Computed properties of TaCo6Cu (P4/mmm)

TaCo6Cu was modelled from TiCo6Cu (P4/mmm; itself made from TiAl3 by substitution) by replacing Ti by Ta.

Method
VASP relaxed the cell in PBEsol, with PBE PAW potentials (Co, Cu, Ta_pv), a 500 eV cutoff, Gaussian smearing of 0.1 eV. That geometry also served for r2SCAN-L (VASP). A copy was also relaxed with the machine-learned potential SevenNet-0 and r2SCAN (VASP).

Computing times, on virtual CPUs of a shared Intel Xeon server
Method | k-points | One run
PBEsol (VASP) | 11×11×6 | not given
r2SCAN (VASP) | 11×11×6 | not given
r2SCAN-L (VASP) | 11×11×6 | not given
SevenNet-0 | n/a | under 1 s on 1 CPU
PBEsol+DMFT (w2dynamics) | 12×12×6 | 7.8 min on 16 CPUs
One run is the wall time to compute the 8-atom cell from scratch, at fixed geometry with those k-points, plus any analysis of its bands, orbitals and charges, which differs between methods. DMFT's k-points and times are for primitive cells, which can have fewer atoms, and one run covers its bands and all the iterations of its loop.

r2SCAN-L is an orbital-free form of r2SCAN, which takes the density's Laplacian in place of the kinetic energy density. The density of states is a broadened average over interpolated bands, and can be 20% or more from the value at the Fermi level itself. The spins were started parallel, and another order may lie lower.

Structure
The crystal is tetragonal (P4/mmm). Its primitive cell in extended XYZ format, in Å:
8
Lattice="3.569 0 0 0 3.569 0 0 0 7.0448" pbc="T T T"
Ta 0 0 0
Co 1.784 0 1.844
Co 0 1.784 1.844
Co 1.784 1.784 0
Co 1.784 0 5.201
Co 0 1.784 5.201
Co 1.784 1.784 3.522
Cu 0 0 3.522

Properties
Formation energy (eV/atom): PBEsol gives −0.023, SevenNet-0 gives −0.047, r2SCAN gives 0.030
Spin moment per atom (μB): PBEsol gives 0.90, r2SCAN gives 0.95, r2SCAN-L gives 0.92
Volume per atom (Å³): PBEsol gives 11.22, SevenNet-0 gives 11.63, r2SCAN gives 11.53
Bulk modulus (GPa): SevenNet-0 gives 194
Density of states at E_F (states/eV per atom): PBEsol gives 1.04, r2SCAN gives 0.67, r2SCAN-L gives 0.86

It has no band gap in PBEsol, and the states at the Fermi level are mainly Co d. Dynamical mean-field theory (PBEsol+DMFT in w2dynamics; U = 7.3 eV and J = 0.88 eV on Co d) describes the paramagnet at 600 K. Such results depend on U and J. The paramagnet is a Fermi liquid. It has a mass enhancement of 2.1 and unscreened d moments of up to 0.9 μB.

Stability
At 0 K, SevenNet-0 finds no imaginary vibration in a supercell of 32 atoms.